Relaxed structures: Sc5Fe

Films of Sc5Fe with (100) faces were cut to different thicknesses. Each has the bulk's composition, and bare surfaces. The in-plane lattice was held at the bulk's, and all atoms relaxed.

The (100) surface of Sc5Fe (C2/m), 5.1 Å film, relaxed in r2SCAN:
6
Lattice="3.2478 0 0 0 7.7299 0 0 0 16.3328" pbc="T T F"
Sc 0 0.237 6.689
Sc 0 3.315 6.689
Fe 1.624 1.776 8.166
Sc 1.624 5.641 8.166
Sc 0 0.237 9.644
Sc 0 3.315 9.644

The (100) surface of Sc5Fe (C2/m), 5.1 Å film, relaxed in PBEsol:
6
Lattice="3.203 0 0 0 7.5909 0 0 0 16.3328" pbc="T T F"
Sc 0 0.229 6.698
Sc 0 3.259 6.698
Fe 1.601 1.744 8.166
Sc 1.601 5.54 8.166
Sc 0 0.23 9.635
Sc 0 3.259 9.635

The (100) surface of Sc5Fe (C2/m), 10.2 Å film, relaxed in r2SCAN:
12
Lattice="3.2478 0 0 0 7.7299 0 0 0 21.4313" pbc="T T F"
Sc 0 0.206 6.582
Sc 0 3.364 6.698
Fe 1.624 1.792 7.997
Sc 1.624 5.648 8.335
Sc 0 0.263 9.517
Sc 0 3.248 9.755
Sc 1.624 5.945 11.677
Sc 1.624 1.201 11.914
Sc 0 3.546 13.097
Fe 0 7.402 13.434
Sc 1.624 5.83 14.733
Sc 1.624 1.257 14.85

The (100) surface of Sc5Fe (C2/m), 10.2 Å film, relaxed in PBEsol:
12
Lattice="3.203 0 0 0 7.5909 0 0 0 21.4313" pbc="T T F"
Sc 0 0.184 6.623
Sc 0 3.294 6.738
Fe 1.601 1.752 8.028
Sc 1.601 5.533 8.356
Sc 0 0.24 9.528
Sc 0 3.201 9.77
Sc 1.601 5.827 11.661
Sc 1.601 1.197 11.903
Sc 0 3.495 13.076
Fe 0 7.277 13.403
Sc 1.601 5.735 14.693
Sc 1.601 1.253 14.809

The (100) surface of Sc5Fe (C2/m), 20.4 Å film, relaxed in r2SCAN:
24
Lattice="3.2478 0 0 0 7.7299 0 0 0 31.6283" pbc="T T F"
Sc 0 0.216 6.507
Sc 0 3.349 6.623
Fe 1.624 1.79 7.933
Sc 1.624 5.644 8.23
Sc 0 0.246 9.448
Sc 0 3.252 9.686
Sc 1.624 5.934 11.548
Sc 1.624 1.222 11.87
Sc 0 3.552 13.203
Fe 0 7.418 13.246
Sc 1.624 5.858 14.591
Sc 1.624 1.176 14.915
Sc 0 3.84 16.713
Sc 0 6.888 17.037
Sc 1.624 1.464 18.425
Fe 1.624 5.328 18.383
Sc 0 3.794 19.758
Sc 0 6.812 20.08
Sc 1.624 1.765 21.942
Sc 1.624 4.77 22.181
Sc 0 7.102 23.398
Fe 0 3.226 23.695
Sc 1.624 1.667 25.005
Sc 1.624 4.8 25.121

The (100) surface of Sc5Fe (C2/m), 20.4 Å film, relaxed in PBEsol:
24
Lattice="3.203 0 0 0 7.5909 0 0 0 31.6283" pbc="T T F"
Sc 0 0.194 6.622
Sc 0 3.278 6.73
Fe 1.601 1.751 8.033
Sc 1.601 5.528 8.328
Sc 0 0.226 9.538
Sc 0 3.198 9.767
Sc 1.601 5.804 11.596
Sc 1.601 1.208 11.934
Sc 0 3.491 13.253
Fe 0 7.282 13.276
Sc 1.601 5.751 14.605
Sc 1.601 1.172 14.94
Sc 0 3.754 16.689
Sc 0 6.766 17.023
Sc 1.601 1.435 18.375
Fe 1.601 5.235 18.353
Sc 0 3.718 19.694
Sc 0 6.712 20.032
Sc 1.601 1.728 21.862
Sc 1.601 4.7 22.091
Sc 0 6.989 23.3
Fe 0 3.175 23.595
Sc 1.601 1.648 24.898
Sc 1.601 4.732 25.006
